Relaxed structures: VMoO2

In VMoO2, every Mo atom was replaced by Cr or W. Each began in the structure of VMoO2, and the atoms and the lattice relaxed within its symmetry.

VMoO2 (R-3m), relaxed in PBEsol (VASP):
{"group": "R-3m", "cell": {"a": 2.695, "c": 19.749}, "sites": [["Mo", "3b", 0, 0, 0.5], ["O", "6c", 0, 0, 0.396], ["V", "3a", 0, 0, 0]]}

VMoO2 (R-3m), relaxed in SOGGA (VASP):
{"group": "R-3m", "cell": {"a": 2.684, "c": 19.743}, "sites": [["Mo", "3b", 0, 0, 0.5], ["O", "6c", 0, 0, 0.3962], ["V", "3a", 0, 0, 0]]}

VMoO2 (R-3m), relaxed in r2SCAN (VASP):
{"group": "R-3m", "cell": {"a": 2.727, "c": 19.774}, "sites": [["Mo", "3b", 0, 0, 0.5], ["O", "6c", 0, 0, 0.395], ["V", "3a", 0, 0, 0]]}

VCrO2 (R-3m), spin-polarized, not the ground state, relaxed in PBEsol (VASP):
{"group": "R-3m", "cell": {"a": 2.748, "c": 18.524}, "sites": [["Cr", "3b", 0, 0, 0.5], ["O", "6c", 0, 0, 0.3976], ["V", "3a", 0, 0, 0]]}

VCrO2 (R-3m), spin-polarized, not the ground state, relaxed in SOGGA (VASP):
{"group": "R-3m", "cell": {"a": 2.734, "c": 18.531}, "sites": [["Cr", "3b", 0, 0, 0.5], ["O", "6c", 0, 0, 0.398], ["V", "3a", 0, 0, 0]]}

VCrO2 (R-3m), spin-polarized, not the ground state, relaxed in r2SCAN (VASP) (doubtful):
{"group": "R-3m", "cell": {"a": 3.039, "c": 17.901}, "sites": [["Cr", "3b", 0, 0, 0.5], ["O", "6c", 0, 0, 0.3903], ["V", "3a", 0, 0, 0]]}

VWO2 (R-3m), unstable to distortion according to a learned potential, relaxed in SOGGA (VASP):
{"group": "R-3m", "cell": {"a": 2.702, "c": 19.739}, "sites": [["O", "6c", 0, 0, 0.3964], ["V", "3a", 0, 0, 0], ["W", "3b", 0, 0, 0.5]]}

VWO2 (R-3m), unstable to distortion according to a learned potential, relaxed in r2SCAN (VASP):
{"group": "R-3m", "cell": {"a": 2.741, "c": 19.752}, "sites": [["O", "6c", 0, 0, 0.3955], ["V", "3a", 0, 0, 0], ["W", "3b", 0, 0, 0.5]]}

VCrO2 (R-3m), held on the lattice of VMoO2, spin-polarized, relaxed in PBEsol (VASP):
{"group": "R-3m", "cell": {"a": 2.695, "c": 19.749}, "sites": [["Cr", "3b", 0, 0, 0.5], ["O", "6c", 0, 0, 0.3979], ["V", "3a", 0, 0, 0]]}

VCrO2 (R-3m), held on the lattice of VMoO2, spin-polarized, relaxed in SOGGA (VASP):
{"group": "R-3m", "cell": {"a": 2.684, "c": 19.743}, "sites": [["Cr", "3b", 0, 0, 0.5], ["O", "6c", 0, 0, 0.3981], ["V", "3a", 0, 0, 0]]}

VCrO2 (R-3m), held on the lattice of VMoO2, spin-polarized, relaxed in r2SCAN (VASP) (doubtful):
{"group": "R-3m", "cell": {"a": 2.727, "c": 19.774}, "sites": [["Cr", "3b", 0, 0, 0.5], ["O", "6c", 0, 0, 0.3949], ["V", "3a", 0, 0, 0]]}
